Relaxed structures: Y3SbO7

In Y3SbO7, one Sb atom in 4 was replaced by Si, As or Ir. All runs used one cell of 44 atoms, in which the atoms and the lattice relaxed.

Y3SbO7 (Cmcm), relaxed in HSE06:
{"group": "Cmcm", "cell": {"a": 7.41, "b": 10.471, "c": 7.443}, "sites": [["O", "4c", 0, 0.1297, 0.75], ["O", "4c", 0, 0.1378, 0.25], ["O", "4c", 0, 0.4327, 0.25], ["O", "16h", 0.1955, 0.3755, 0.5296], ["Sb", "4b", 0, 0.5, 0], ["Y", "4a", 0, 0, 0], ["Y", "8g", 0.2344, 0.2654, 0.25]]}

Y3SbO7 (Cmcm), relaxed in PBEsol:
{"group": "Cmcm", "cell": {"a": 7.384, "b": 10.452, "c": 7.446}, "sites": [["O", "4c", 0, 0.1298, 0.75], ["O", "4c", 0, 0.1371, 0.25], ["O", "4c", 0, 0.4291, 0.25], ["O", "16h", 0.1983, 0.375, 0.5298], ["Sb", "4b", 0, 0.5, 0], ["Y", "4a", 0, 0, 0], ["Y", "8g", 0.2341, 0.2658, 0.25]]}

Y3SbO7 (Cmcm), relaxed in r2SCAN+D3(BJ):
{"group": "Cmcm", "cell": {"a": 7.397, "b": 10.467, "c": 7.444}, "sites": [["O", "4c", 0, 0.1298, 0.75], ["O", "4c", 0, 0.1373, 0.25], ["O", "4c", 0, 0.432, 0.25], ["O", "16h", 0.1963, 0.3755, 0.53], ["Sb", "4b", 0, 0.5, 0], ["Y", "4a", 0, 0, 0], ["Y", "8g", 0.2343, 0.2658, 0.25]]}

Si substituting for Sb in Y3SbO7 (Cmcm), 1 in 4, spin-polarized, relaxed in HSE06:
{"group": "C2", "cell": {"a": 17.984, "b": 7.413, "c": 10.356, "beta": 124.94}, "sites": [["O", "4c", 0.0135, 0.5521, 0.1406], ["O", "4c", 0.0153, 0.9448, 0.1412], ["O", "4c", 0.0168, 0.0681, 0.634], ["O", "4c", 0.0174, 0.4197, 0.6235], ["O", "4c", 0.1191, 0.2423, 0.5581], ["O", "4c", 0.1213, 0.7514, 0.7586], ["O", "4c", 0.1234, 0.7545, 0.493], ["O", "4c", 0.1249, 0.2524, 0.994], ["O", "4c", 0.1251, 0.254, 0.2634], ["O", "4c", 0.1259, 0.7498, 0.0597], ["O", "4c", 0.2346, 0.5574, 0.3619], ["O", "4c", 0.2361, 0.4469, 0.8613], ["O", "4c", 0.2364, 0.0511, 0.8611], ["O", "4c", 0.2379, 0.948, 0.362], ["Sb", "2a", 0, 0.7496, 0], ["Sb", "4c", 0.2463, 0.2496, 0.7461], ["Si", "2b", 0, 0.2349, 0.5], ["Y", "2a", 0, 0.2583, 0], ["Y", "2b", 0, 0.7943, 0.5], ["Y", "4c", 0.1235, 0.9872, 0.8889], ["Y", "4c", 0.1236, 0.4834, 0.3967], ["Y", "4c", 0.1251, 0.0213, 0.3921], ["Y", "4c", 0.126, 0.5167, 0.889], ["Y", "4c", 0.2496, 0.2535, 0.2507]]}

Si substituting for Sb in Y3SbO7 (Cmcm), 1 in 4, spin-polarized, relaxed in PBEsol:
{"group": "C2", "cell": {"a": 17.974, "b": 7.362, "c": 10.367, "beta": 124.95}, "sites": [["O", "4c", 0.0144, 0.5509, 0.1412], ["O", "4c", 0.0154, 0.9502, 0.1414], ["O", "4c", 0.0173, 0.0687, 0.6331], ["O", "4c", 0.0193, 0.4162, 0.6346], ["O", "4c", 0.1185, 0.2465, 0.5553], ["O", "4c", 0.1197, 0.7504, 0.756], ["O", "4c", 0.1228, 0.7541, 0.4927], ["O", "4c", 0.1252, 0.2507, 0.9957], ["O", "4c", 0.1255, 0.2535, 0.263], ["O", "4c", 0.126, 0.7508, 0.0555], ["O", "4c", 0.2347, 0.5555, 0.3627], ["O", "4c", 0.2359, 0.0475, 0.8604], ["O", "4c", 0.2363, 0.4517, 0.8618], ["O", "4c", 0.2376, 0.9516, 0.3623], ["Sb", "2a", 0, 0.7506, 0], ["Sb", "4c", 0.2463, 0.2502, 0.7462], ["Si", "2b", 0, 0.2433, 0.5], ["Y", "2a", 0, 0.2531, 0], ["Y", "2b", 0, 0.788, 0.5], ["Y", "4c", 0.1223, 0.4825, 0.3955], ["Y", "4c", 0.1238, 0.9872, 0.889], ["Y", "4c", 0.1245, 0.5143, 0.8881], ["Y", "4c", 0.1252, 0.022, 0.3935], ["Y", "4c", 0.2492, 0.2509, 0.2512]]}

Si substituting for Sb in Y3SbO7 (Cmcm), 1 in 4, spin-polarized, relaxed in r2SCAN:
{"group": "C2", "cell": {"a": 18.029, "b": 7.414, "c": 10.394, "beta": 124.98}, "sites": [["O", "4c", 0.0139, 0.5525, 0.1408], ["O", "4c", 0.0154, 0.9467, 0.141], ["O", "4c", 0.0171, 0.0695, 0.6336], ["O", "4c", 0.0186, 0.4166, 0.629], ["O", "4c", 0.1189, 0.2442, 0.5576], ["O", "4c", 0.1204, 0.7507, 0.7574], ["O", "4c", 0.123, 0.7543, 0.4927], ["O", "4c", 0.1251, 0.2515, 0.9947], ["O", "4c", 0.1253, 0.2538, 0.2633], ["O", "4c", 0.126, 0.7504, 0.0589], ["O", "4c", 0.2345, 0.5575, 0.362], ["O", "4c", 0.236, 0.0503, 0.8604], ["O", "4c", 0.2361, 0.4482, 0.8613], ["O", "4c", 0.2376, 0.9491, 0.3617], ["Sb", "2a", 0, 0.7501, 0], ["Sb", "4c", 0.2463, 0.2499, 0.7461], ["Si", "2b", 0, 0.2384, 0.5], ["Y", "2a", 0, 0.2552, 0], ["Y", "2b", 0, 0.7928, 0.5], ["Y", "4c", 0.1231, 0.4831, 0.396], ["Y", "4c", 0.1237, 0.9872, 0.889], ["Y", "4c", 0.1252, 0.0217, 0.3927], ["Y", "4c", 0.1254, 0.5157, 0.8888], ["Y", "4c", 0.2496, 0.2516, 0.2509]]}

As substituting for Sb in Y3SbO7 (Cmcm), 1 in 4, relaxed in HSE06:
{"group": "C2/m", "cell": {"a": 18.048, "b": 7.374, "c": 10.415, "beta": 124.95}, "sites": [["As", "2c", 0, 0, 0.5], ["O", "4i", 0.1203, 0, 0.5591], ["O", "4i", 0.1218, 0.5, 0.7592], ["O", "4i", 0.1237, 0.5, 0.4934], ["O", "4i", 0.1253, 0, 0.9963], ["O", "4i", 0.1254, 0.5, 0.0585], ["O", "4i", 0.1257, 0, 0.2636], ["O", "8j", 0.0148, 0.3034, 0.1403], ["O", "8j", 0.0164, 0.1798, 0.6343], ["O", "8j", 0.236, 0.198, 0.8608], ["O", "8j", 0.2367, 0.3051, 0.362], ["Sb", "2b", 0, 0.5, 0], ["Sb", "4i", 0.2483, 0, 0.7489], ["Y", "2a", 0, 0, 0], ["Y", "2d", 0, 0.5, 0.5], ["Y", "4i", 0.2498, 0, 0.2504], ["Y", "8j", 0.1241, 0.2319, 0.3925], ["Y", "8j", 0.1242, 0.2632, 0.8878]]}

As substituting for Sb in Y3SbO7 (Cmcm), 1 in 4, relaxed in PBEsol:
{"group": "C2/m", "cell": {"a": 18.04, "b": 7.35, "c": 10.398, "beta": 124.88}, "sites": [["As", "2c", 0, 0, 0.5], ["O", "4i", 0.1203, 0, 0.556], ["O", "4i", 0.1219, 0.5, 0.7585], ["O", "4i", 0.1237, 0.5, 0.4934], ["O", "4i", 0.1253, 0, 0.9962], ["O", "4i", 0.1254, 0.5, 0.0546], ["O", "4i", 0.1257, 0, 0.263], ["O", "8j", 0.015, 0.3007, 0.141], ["O", "8j", 0.0167, 0.1823, 0.6354], ["O", "8j", 0.2361, 0.2009, 0.8613], ["O", "8j", 0.2364, 0.3026, 0.3625], ["Sb", "2b", 0, 0.5, 0], ["Sb", "4i", 0.2484, 0, 0.7491], ["Y", "2a", 0, 0, 0], ["Y", "2d", 0, 0.5, 0.5], ["Y", "4i", 0.2498, 0, 0.2504], ["Y", "8j", 0.124, 0.2316, 0.3929], ["Y", "8j", 0.1242, 0.2637, 0.8884]]}

As substituting for Sb in Y3SbO7 (Cmcm), 1 in 4, relaxed in r2SCAN:
{"group": "C2/m", "cell": {"a": 18.094, "b": 7.386, "c": 10.44, "beta": 124.94}, "sites": [["As", "2c", 0, 0, 0.5], ["O", "4i", 0.1204, 0, 0.5585], ["O", "4i", 0.1219, 0.5, 0.7591], ["O", "4i", 0.1237, 0.5, 0.4934], ["O", "4i", 0.1253, 0, 0.9963], ["O", "4i", 0.1254, 0.5, 0.0578], ["O", "4i", 0.1257, 0, 0.2634], ["O", "8j", 0.0149, 0.303, 0.1405], ["O", "8j", 0.0166, 0.1804, 0.6347], ["O", "8j", 0.236, 0.1984, 0.8608], ["O", "8j", 0.2364, 0.3047, 0.3619], ["Sb", "2b", 0, 0.5, 0], ["Sb", "4i", 0.2483, 0, 0.749], ["Y", "2a", 0, 0, 0], ["Y", "2d", 0, 0.5, 0.5], ["Y", "4i", 0.2498, 0, 0.2505], ["Y", "8j", 0.124, 0.2318, 0.3927], ["Y", "8j", 0.1242, 0.2634, 0.8882]]}

Ir substituting for Sb in Y3SbO7 (Cmcm), 1 in 4, spin-polarized, relaxed in HSE06:
{"group": "C2/m", "cell": {"a": 18.146, "b": 7.405, "c": 10.458, "beta": 125.17}, "sites": [["Ir", "2c", 0, 0, 0.5], ["O", "4i", 0.1232, 0, 0.6927], ["O", "4i", 0.1243, 0.5, 0.4866], ["O", "4i", 0.1248, 0, 0.2551], ["O", "4i", 0.1252, 0, 0.9881], ["O", "4i", 0.1252, 0.5, 0.7551], ["O", "4i", 0.1254, 0.5, 0.1925], ["O", "8j", 0.0138, 0.1956, 0.3915], ["O", "8j", 0.0147, 0.3043, 0.89], ["O", "8j", 0.235, 0.196, 0.6103], ["O", "8j", 0.2358, 0.3047, 0.1115], ["Sb", "2b", 0, 0.5, 0], ["Sb", "4i", 0.2487, 0, 0.7484], ["Y", "2a", 0, 0, 0], ["Y", "2d", 0, 0.5, 0.5], ["Y", "4i", 0.2499, 0, 0.2496], ["Y", "8j", 0.1247, 0.2652, 0.3598], ["Y", "8j", 0.125, 0.2338, 0.8589]]}

Ir substituting for Sb in Y3SbO7 (Cmcm), 1 in 4, spin-polarized, relaxed in PBEsol:
{"group": "C2/m", "cell": {"a": 18.132, "b": 7.377, "c": 10.44, "beta": 125.12}, "sites": [["Ir", "2c", 0, 0, 0.5], ["O", "4i", 0.1229, 0, 0.6957], ["O", "4i", 0.124, 0.5, 0.4872], ["O", "4i", 0.1247, 0, 0.2552], ["O", "4i", 0.1252, 0, 0.9888], ["O", "4i", 0.1253, 0.5, 0.7553], ["O", "4i", 0.1255, 0.5, 0.1963], ["O", "8j", 0.0138, 0.1982, 0.3911], ["O", "8j", 0.0148, 0.3014, 0.8897], ["O", "8j", 0.235, 0.1992, 0.6098], ["O", "8j", 0.2357, 0.302, 0.1108], ["Sb", "2b", 0, 0.5, 0], ["Sb", "4i", 0.2485, 0, 0.7481], ["Y", "2a", 0, 0, 0], ["Y", "2d", 0, 0.5, 0.5], ["Y", "4i", 0.2498, 0, 0.2494], ["Y", "8j", 0.1245, 0.2654, 0.3592], ["Y", "8j", 0.125, 0.2335, 0.8584]]}

Ir substituting for Sb in Y3SbO7 (Cmcm), 1 in 4, spin-polarized, relaxed in r2SCAN:
{"group": "C2/m", "cell": {"a": 18.19, "b": 7.417, "c": 10.484, "beta": 125.14}, "sites": [["Ir", "2c", 0, 0, 0.5], ["O", "4i", 0.1234, 0, 0.6942], ["O", "4i", 0.1244, 0.5, 0.4869], ["O", "4i", 0.1247, 0, 0.2552], ["O", "4i", 0.1251, 0, 0.9883], ["O", "4i", 0.1254, 0.5, 0.7553], ["O", "4i", 0.1254, 0.5, 0.193], ["O", "8j", 0.0138, 0.1973, 0.3913], ["O", "8j", 0.0148, 0.3038, 0.8901], ["O", "8j", 0.2348, 0.1964, 0.6101], ["O", "8j", 0.2356, 0.3042, 0.1112], ["Sb", "2b", 0, 0.5, 0], ["Sb", "4i", 0.2487, 0, 0.7484], ["Y", "2a", 0, 0, 0], ["Y", "2d", 0, 0.5, 0.5], ["Y", "4i", 0.2499, 0, 0.2495], ["Y", "8j", 0.1247, 0.2654, 0.3594], ["Y", "8j", 0.125, 0.2338, 0.8587]]}

Ir substituting for Sb in Y3SbO7 (Cmcm), 1 in 4, spin-polarized, relaxed in r2SCAN+D3(BJ):
{"group": "C2/m", "cell": {"a": 18.145, "b": 7.393, "c": 10.457, "beta": 125.13}, "sites": [["Ir", "2c", 0, 0, 0.5], ["O", "4i", 0.1234, 0, 0.6945], ["O", "4i", 0.1244, 0.5, 0.4871], ["O", "4i", 0.1247, 0, 0.2553], ["O", "4i", 0.1251, 0, 0.9885], ["O", "4i", 0.1254, 0.5, 0.7554], ["O", "4i", 0.1254, 0.5, 0.1932], ["O", "8j", 0.0138, 0.1977, 0.3913], ["O", "8j", 0.0148, 0.3034, 0.8901], ["O", "8j", 0.2347, 0.1968, 0.61], ["O", "8j", 0.2355, 0.3038, 0.1111], ["Sb", "2b", 0, 0.5, 0], ["Sb", "4i", 0.2487, 0, 0.7484], ["Y", "2a", 0, 0, 0], ["Y", "2d", 0, 0.5, 0.5], ["Y", "4i", 0.2499, 0, 0.2495], ["Y", "8j", 0.1247, 0.2654, 0.3593], ["Y", "8j", 0.125, 0.2338, 0.8587]]}
